Relaxed structures: Fe4Co4Ni5

Films of Fe4Co4Ni5 with (100) faces were cut to different thicknesses. Each has the bulk's composition, and bare surfaces. Indices refer to the conventional cell of the ordered crystal (I4/m). The in-plane lattice was held at the bulk's, and all atoms relaxed.

The (100) surface of Fe4Co4Ni5 (I4/m), 4.5 Å film, spin-polarized, relaxed in PBEsol:
13
Lattice="3.4949 0 0 0 8.9102 0 0 0 17.105" pbc="T T F"
Fe 1.747 5.653 6.537
Ni 0 4.052 6.953
Fe 1.747 2.349 7.278
Co 0 0.731 7.653
Co 1.747 7.95 7.838
Ni 0 6.205 8.065
Ni 1.747 4.455 8.553
Ni 0 2.705 9.04
Co 1.747 0.96 9.267
Co 0 8.179 9.452
Fe 1.747 6.562 9.827
Ni 0 4.858 10.152
Fe 1.747 3.257 10.568

The (100) surface of Fe4Co4Ni5 (I4/m), 4.5 Å film, spin-polarized, relaxed in r2SCAN:
13
Lattice="3.5616 0 0 0 8.9726 0 0 0 17.105" pbc="T T F"
Fe 1.781 5.47 6.445
Ni 0 3.975 7.011
Fe 1.781 2.385 7.271
Co 0 0.78 7.665
Co 1.781 8.013 7.79
Ni 0 6.235 7.939
Ni 1.781 4.486 8.553
Ni 0 2.738 9.166
Co 1.781 0.959 9.315
Co 0 8.193 9.44
Fe 1.781 6.588 9.834
Ni 0 4.997 10.094
Fe 1.781 3.502 10.66

The (100) surface of Fe4Co4Ni5 (I4/m), 8.9 Å film, spin-polarized, relaxed in PBEsol:
26
Lattice="3.4949 0 0 0 8.9102 0 0 0 21.5602" pbc="T T F"
Fe 1.747 5.791 6.613
Ni 0 4.133 6.92
Fe 1.747 2.352 7.211
Co 0 0.665 7.619
Co 1.747 7.936 7.884
Ni 0 6.204 8.167
Ni 1.747 4.438 8.538
Ni 0 2.729 8.892
Co 1.747 1.005 9.26
Co 0 8.204 9.569
Fe 1.747 6.51 9.88
Ni 0 4.801 10.241
Fe 1.747 3.115 10.601
Fe 0 1.341 10.96
Ni 1.747 8.565 11.319
Fe 0 6.856 11.68
Co 1.747 5.162 11.991
Co 0 3.45 12.3
Ni 1.747 1.726 12.669
Ni 0 0.017 13.022
Ni 1.747 7.161 13.393
Co 0 5.43 13.676
Co 1.747 3.79 13.941
Fe 0 2.103 14.349
Ni 1.747 0.322 14.64
Fe 0 7.574 14.947

The (100) surface of Fe4Co4Ni5 (I4/m), 8.9 Å film, spin-polarized, relaxed in r2SCAN:
26
Lattice="3.5616 0 0 0 8.9726 0 0 0 21.5602" pbc="T T F"
Fe 1.781 5.551 6.481
Ni 0 4.058 6.946
Fe 1.781 2.394 7.181
Co 0 0.722 7.649
Co 1.781 8.003 7.761
Ni 0 6.226 8.037
Ni 1.781 4.479 8.538
Ni 0 2.767 8.961
Co 1.781 0.95 9.271
Co 0 8.194 9.548
Fe 1.781 6.559 9.826
Ni 0 4.891 10.213
Fe 1.781 3.194 10.612
Fe 0 1.292 10.949
Ni 1.781 8.568 11.347
Fe 0 6.9 11.735
Co 1.781 5.265 12.013
Co 0 3.536 12.289
Ni 1.781 1.719 12.599
Ni 0 0.007 13.023
Ni 1.781 7.233 13.523
Co 0 5.456 13.799
Co 1.781 3.764 13.911
Fe 0 2.092 14.379
Ni 1.781 0.428 14.614
Fe 0 7.908 15.08

The (100) surface of Fe4Co4Ni5 (I4/m), 13.4 Å film, spin-polarized, relaxed in PBEsol:
39
Lattice="3.4949 0 0 0 8.9102 0 0 0 26.0153" pbc="T T F"
Fe 1.747 5.774 6.609
Ni 0 4.127 6.923
Fe 1.747 2.355 7.212
Co 0 0.675 7.622
Co 1.747 7.938 7.886
Ni 0 6.203 8.162
Ni 1.747 4.438 8.543
Ni 0 2.735 8.901
Co 1.747 1.01 9.261
Co 0 8.206 9.561
Fe 1.747 6.507 9.873
Ni 0 4.804 10.249
Fe 1.747 3.123 10.61
Fe 0 1.337 10.964
Ni 1.747 8.566 11.313
Fe 0 6.854 11.669
Co 1.747 5.149 12.003
Co 0 3.46 12.312
Ni 1.747 1.703 12.665
Ni 0 0 13.008
Ni 1.747 7.207 13.35
Co 0 5.45 13.704
Co 1.747 3.762 14.013
Fe 0 2.056 14.347
Ni 1.747 0.344 14.702
Fe 0 7.574 15.051
Fe 1.747 5.787 15.405
Ni 0 4.106 15.766
Fe 1.747 2.403 16.142
Co 0 0.704 16.454
Co 1.747 7.9 16.754
Ni 0 6.176 17.114
Ni 1.747 4.473 17.472
Ni 0 2.707 17.853
Co 1.747 0.973 18.129
Co 0 8.236 18.393
Fe 1.747 6.555 18.803
Ni 0 4.783 19.092
Fe 1.747 3.136 19.406

The (100) surface of Fe4Co4Ni5 (I4/m), 13.4 Å film, spin-polarized, relaxed in r2SCAN:
39
Lattice="3.5616 0 0 0 8.9726 0 0 0 26.0153" pbc="T T F"
Fe 1.781 5.557 6.476
Ni 0 4.061 6.936
Fe 1.781 2.398 7.168
Co 0 0.727 7.625
Co 1.781 8.003 7.738
Ni 0 6.223 8.033
Ni 1.781 4.476 8.531
Ni 0 2.766 8.947
Co 1.781 0.956 9.248
Co 0 8.202 9.519
Fe 1.781 6.555 9.808
Ni 0 4.882 10.205
Fe 1.781 3.186 10.606
Fe 0 1.291 10.944
Ni 1.781 8.584 11.316
Fe 0 6.896 11.704
Co 1.781 5.224 12.017
Co 0 3.506 12.275
Ni 1.781 1.695 12.621
Ni 0 0 13.008
Ni 1.781 7.278 13.394
Co 0 5.467 13.74
Co 1.781 3.749 13.998
Fe 0 2.076 14.312
Ni 1.781 0.389 14.699
Fe 0 7.682 15.072
Fe 1.781 5.787 15.409
Ni 0 4.091 15.81
Fe 1.781 2.418 16.207
Co 0 0.77 16.496
Co 1.781 8.017 16.767
Ni 0 6.207 17.068
Ni 1.781 4.496 17.484
Ni 0 2.749 17.982
Co 1.781 0.969 18.278
Co 0 8.245 18.391
Fe 1.781 6.575 18.847
Ni 0 4.912 19.08
Fe 1.781 3.416 19.54
